Relaxed structures: Ti3Pt4Bi4

In Ti3Pt4Bi4, a fraction x of the Pt atoms was replaced by Ni. Every composition used one cell of 11 atoms with 4 of these sites, and the atoms and the lattice relaxed.

Ti3NiPt3Bi4 (Cm), relaxed in PBEsol (VASP):
{"group": "Cm", "cell": {"a": 8.848, "b": 8.832, "c": 7.499, "beta": 125.61}, "sites": [["Bi", "2a", 0.2443, 0.5, 0.4613], ["Bi", "2a", 0.2719, 0, 0.5658], ["Bi", "4b", 0.2482, 0.2385, 0.9909], ["Ni", "2a", 0.0962, 0, 0.7395], ["Pt", "2a", 0.1382, 0.5, 0.7347], ["Pt", "4b", 0.1302, 0.2254, 0.262], ["Ti", "2a", 0.498, 0.5, 0.9959], ["Ti", "4b", 0.4973, 0.249, 0.4984]]}

Ti3NiPt3Bi4 (Cm), relaxed in r2SCAN (VASP):
{"group": "Cm", "cell": {"a": 8.9, "b": 8.896, "c": 7.552, "beta": 125.68}, "sites": [["Bi", "2a", 0.245, 0.5, 0.4621], ["Bi", "2a", 0.2711, 0, 0.5646], ["Bi", "4b", 0.2476, 0.2388, 0.9908], ["Ni", "2a", 0.0969, 0, 0.7397], ["Pt", "2a", 0.1378, 0.5, 0.7337], ["Pt", "4b", 0.1304, 0.2255, 0.2625], ["Ti", "2a", 0.4984, 0.5, 0.9969], ["Ti", "4b", 0.4974, 0.2486, 0.4982]]}

Ti3Ni2Pt2Bi4 (C2), relaxed in PBEsol (VASP):
{"group": "C2", "cell": {"a": 13.423, "b": 6.172, "c": 6.182, "beta": 116.48}, "sites": [["Bi", "2a", 0, 0.5171, 0], ["Bi", "2b", 0, 0.9698, 0.5], ["Bi", "4c", 0.2254, 0.4983, 0.7478], ["Ni", "4c", 0.1305, 0.7742, 0.9033], ["Pt", "4c", 0.1312, 0.2301, 0.3605], ["Ti", "2a", 0, 0.9993, 0], ["Ti", "4c", 0.2497, 0.0043, 0.7501]]}

Ti3Ni2Pt2Bi4 (C2), relaxed in r2SCAN (VASP):
{"group": "C2", "cell": {"a": 13.523, "b": 6.214, "c": 6.221, "beta": 116.57}, "sites": [["Bi", "2a", 0, 0.5175, 0], ["Bi", "2b", 0, 0.971, 0.5], ["Bi", "4c", 0.2261, 0.4982, 0.7489], ["Ni", "4c", 0.1304, 0.7739, 0.9027], ["Pt", "4c", 0.1315, 0.2301, 0.3609], ["Ti", "2a", 0, 0.9995, 0], ["Ti", "4c", 0.2496, 0.0039, 0.7494]]}

Ti3Ni3PtBi4 (Cm), relaxed in PBEsol (VASP):
{"group": "Cm", "cell": {"a": 8.571, "b": 8.618, "c": 7.301, "beta": 125.17}, "sites": [["Bi", "2a", 0.2313, 0.5, 0.4413], ["Bi", "2a", 0.2563, 0, 0.5325], ["Bi", "4b", 0.258, 0.2377, 0.0078], ["Ni", "2a", 0.0958, 0, 0.7393], ["Ni", "4b", 0.1308, 0.2305, 0.2619], ["Pt", "2a", 0.1401, 0.5, 0.7407], ["Ti", "2a", 0.0033, 0, 0.0057], ["Ti", "4b", 0.4978, 0.2512, 0.5005]]}

Ti3Ni4Bi4 (I-42m), relaxed in PBEsol (VASP):
{"group": "I-42m", "cell": {"a": 5.987, "c": 11.797}, "sites": [["Bi", "4c", 0, 0.5, 0], ["Bi", "4e", 0, 0, 0.2713], ["Ni", "8i", 0.2305, 0.2305, 0.8699], ["Ti", "2a", 0, 0, 0], ["Ti", "4d", 0, 0.5, 0.25]]}

Ti3Ni4Bi4 (I-42m), relaxed in r2SCAN (VASP):
{"group": "I-42m", "cell": {"a": 6.026, "c": 11.88}, "sites": [["Bi", "4c", 0, 0.5, 0], ["Bi", "4e", 0, 0, 0.2703], ["Ni", "8i", 0.2309, 0.2309, 0.8698], ["Ti", "2a", 0, 0, 0], ["Ti", "4d", 0, 0.5, 0.25]]}
